Relaxed structures: CoB

In CoB, a fraction x of the Co atoms was replaced by Ni. Every composition used one cell of 8 atoms with 4 of these sites, and the atoms and the lattice relaxed.

CoB (Cmcm), relaxed in optPBE-vdW (VASP):
{"group": "Cmcm", "cell": {"a": 2.888, "b": 7.202, "c": 3.036}, "sites": [["B", "4c", 0, 0.4276, 0.25], ["Co", "4c", 0, 0.1393, 0.25]]}

Co3NiB4 (Cm), relaxed in optPBE-vdW (VASP):
{"group": "Cm", "cell": {"a": 5.851, "b": 6.02, "c": 3.901, "beta": 112.01}, "sites": [["B", "2a", 0.1561, 0.5, 0.1361], ["B", "2a", 0.1659, 0, 0.1523], ["B", "4b", 0.09, 0.2486, 0.8593], ["Co", "2a", 0.3043, 0, 0.725], ["Co", "4b", 0.4461, 0.2538, 0.2814], ["Ni", "2a", 0.3015, 0.5, 0.7054]]}

CoNiB2 (Amm2), relaxed in r2SCAN (VASP):
{"group": "Amm2", "cell": {"a": 2.97, "b": 2.896, "c": 7.214}, "sites": [["B", "2a", 0, 0, 0.4303], ["B", "2b", 0.5, 0, 0.572], ["Co", "2a", 0, 0, 0.1428], ["Ni", "2b", 0.5, 0, 0.8549]]}

CoNiB2 (Amm2), relaxed in optPBE-vdW (VASP):
{"group": "Amm2", "cell": {"a": 2.991, "b": 2.952, "c": 7.283}, "sites": [["B", "2a", 0, 0, 0.4318], ["B", "2b", 0.5, 0, 0.5706], ["Co", "2a", 0, 0, 0.1434], ["Ni", "2b", 0.5, 0, 0.8541]]}

CoNi3B4 (Cm), relaxed in optPBE-vdW (VASP):
{"group": "Cm", "cell": {"a": 5.94, "b": 5.974, "c": 3.95, "beta": 112.07}, "sites": [["B", "2a", 0.3368, 0, 0.8564], ["B", "2a", 0.3459, 0.5, 0.8746], ["B", "4b", 0.4091, 0.2487, 0.1366], ["Co", "2a", 0.1973, 0, 0.2858], ["Ni", "2a", 0.1985, 0.5, 0.2979], ["Ni", "4b", 0.0516, 0.2507, 0.7061]]}

NiB (Cmcm), relaxed in optPBE-vdW (VASP):
{"group": "Cmcm", "cell": {"a": 2.982, "b": 7.38, "c": 2.983}, "sites": [["B", "4c", 0, 0.434, 0.75], ["Ni", "4c", 0, 0.1477, 0.75]]}
